Orthorhombic Cu2NiSiSe4 from first principles

Cu2NiSiSe4 was modelled from Cu2FeSiSe4 (I-42m) by replacing Fe by Ni.

How was it computed?
We optimised the atoms and lattice with plane-wave PBEsol in our DFT code, keeping the symmetry. We then ran r2SCAN (VASP) on the result. For comparison we relaxed it with the machine-learned potential SevenNet-0.

Computing times, on virtual CPUs of a shared AMD EPYC server
Method | k-points | One run
PBEsol (our DFT code) | 5×5×4 | 2.7 min on 2 CPUs
r2SCAN (VASP) | 5×5×4 | not given
OFR2 (VASP) | 5×5×4 | not given
HSE06 (our DFT code) | 5×5×4 | 6.9 min on 16 CPUs
M06-SX (VASP) | 3×3×3 | not given
SevenNet-0 | n/a | under 1 s on 1 CPU
PBEsol+DMFT (w2dynamics) | 8×8×8 | not given
One run is the wall time to compute the 16-atom cell from scratch, at fixed geometry with those k-points, plus any analysis of its bands, orbitals and charges, which differs between methods. DMFT's k-points and times are for primitive cells, which can have fewer atoms, and one run covers its bands and all the iterations of its loop.

To within 0.02 Å, the relaxed crystal has the higher symmetry I-42m. In a test of crystals so near a higher symmetry, about one in twenty had stopped over 1 meV per atom short of its minimum. The density of states is a broadened average over interpolated bands, and can be 20% or more from the value at the Fermi level itself. The spins were started antiparallel, and another order may lie lower.

Where are the atoms?
The crystal is orthorhombic (Fmm2). Its 16-atom cell in fractional coordinates:
a, b, c = 6.607, 6.607, 7.648 Å; α, β, γ = 90°, 90°, 70.62°
Si 0.4999 0.4999 0
Si 0.9999 0.9999 0.5
Ni 0.9998 0.9998 0
Ni 0.4998 0.4998 0.5
Cu 0.4999 0.9999 0.75
Cu 0.9999 0.4999 0.75
Cu 0.9999 0.4999 0.25
Cu 0.4999 0.9999 0.25
Se 0.37 0.8738 0
Se 0.8783 0.8783 0.7521
Se 0.8738 0.37 0
Se 0.3783 0.3783 0.7479
Se 0.87 0.3738 0.5
Se 0.3783 0.3783 0.2521
Se 0.3738 0.87 0.5
Se 0.8783 0.8783 0.2479

What does the calculation predict?
Property | PBEsol | SevenNet-0 | r2SCAN
Formation energy (eV/atom) | −0.240 | −0.264 | n/a
Volume per atom (Å³) | 19.68 | 20.70 | n/a
Bulk modulus (GPa) | n/a | 60 | n/a
Density of states within 0.4 eV of E_F (states/eV per atom) | 0.64 | n/a | 0.45

It has no band gap in PBEsol, and the states at the Fermi level are mainly Se p and Ni d. Dynamical mean-field theory (PBEsol+DMFT in w2dynamics; U = 8.5 eV and J = 0.93 eV on Ni d; a static U of 3 eV on Se p) describes the paramagnet at 600 K. Such results depend on U and J, and some true Mott insulators stay metals. The paramagnet is a Fermi liquid. It has a mass enhancement of 1.7 and no large unscreened d moment.

What is known of its stability?
At 0 K, SevenNet-0 finds no imaginary vibration in a supercell of 64 atoms.